Relaxed structures: Ga2AlN3

Biaxial strain was applied to Ga2AlN3 in the (11-20) plane. Positive strain is tensile. The atoms and the rest of the lattice relaxed, so that the only stress is the imposed one.

Ga2AlN3 (P3m1), -1% biaxial strain in the (11-20) plane, relaxed in PBEsol (VASP):
{"group": "Cm", "cell": {"a": 5.415, "b": 3.179, "c": 15.222, "beta": 90.0}, "sites": [["Al", "2a", 0.3328, 0, 0.331], ["Al", "2a", 0.333, 0, 0.0001], ["Ga", "2a", 0.1671, 0.5, 0.4969], ["Ga", "2a", 0.1672, 0.5, 0.1663], ["Ga", "2a", 0.1674, 0.5, 0.8353], ["Ga", "2a", 0.3328, 0, 0.666], ["N", "2a", 0.1683, 0.5, 0.2941], ["N", "2a", 0.1684, 0.5, 0.9633], ["N", "2a", 0.1684, 0.5, 0.6246], ["N", "2a", 0.3314, 0, 0.4549], ["N", "2a", 0.3315, 0, 0.124], ["N", "2a", 0.3317, 0, 0.7936]]}

Ga2AlN3 (P3m1), +1% biaxial strain in the (11-20) plane, relaxed in PBEsol (VASP):
{"group": "Cm", "cell": {"a": 5.524, "b": 3.139, "c": 15.53, "beta": 90.0}, "sites": [["Al", "2a", 0.1663, 0.5, 0.6685], ["Al", "2a", 0.1664, 0.5, 0.9994], ["Ga", "2a", 0.1662, 0.5, 0.3336], ["Ga", "2a", 0.3337, 0, 0.5025], ["Ga", "2a", 0.3338, 0, 0.8333], ["Ga", "2a", 0.3339, 0, 0.1643], ["N", "2a", 0.165, 0.5, 0.5456], ["N", "2a", 0.1651, 0.5, 0.8765], ["N", "2a", 0.1652, 0.5, 0.2068], ["N", "2a", 0.3347, 0, 0.7063], ["N", "2a", 0.3348, 0, 0.0373], ["N", "2a", 0.3349, 0, 0.3759]]}

Ga2AlN3 (P3m1), +2% biaxial strain in the (11-20) plane, relaxed in PBEsol (VASP):
{"group": "Cm", "cell": {"a": 5.579, "b": 3.122, "c": 15.683, "beta": 90.0}, "sites": [["Al", "2a", 0.1659, 0.5, 0.6683], ["Al", "2a", 0.1661, 0.5, 0.9993], ["Ga", "2a", 0.1658, 0.5, 0.3334], ["Ga", "2a", 0.3341, 0, 0.5024], ["Ga", "2a", 0.3342, 0, 0.8331], ["Ga", "2a", 0.3344, 0, 0.1642], ["N", "2a", 0.1636, 0.5, 0.5457], ["N", "2a", 0.1638, 0.5, 0.8767], ["N", "2a", 0.1639, 0.5, 0.207], ["N", "2a", 0.3359, 0, 0.7065], ["N", "2a", 0.3361, 0, 0.0374], ["N", "2a", 0.3362, 0, 0.376]]}

Ga2AlN3 (P3m1), +2% biaxial strain in the (11-20) plane, other dimensions held, relaxed in PBEsol (VASP):
{"group": "Cm", "cell": {"a": 5.579, "b": 3.158, "c": 15.683, "beta": 90.0}, "sites": [["Al", "2a", 0.1663, 0.5, 0.6685], ["Al", "2a", 0.1663, 0.5, 0.9994], ["Ga", "2a", 0.1661, 0.5, 0.3336], ["Ga", "2a", 0.3338, 0, 0.5025], ["Ga", "2a", 0.3339, 0, 0.8333], ["Ga", "2a", 0.3339, 0, 0.1643], ["N", "2a", 0.1647, 0.5, 0.5456], ["N", "2a", 0.1649, 0.5, 0.8765], ["N", "2a", 0.1649, 0.5, 0.2068], ["N", "2a", 0.335, 0, 0.7063], ["N", "2a", 0.3351, 0, 0.0373], ["N", "2a", 0.3351, 0, 0.3759]]}
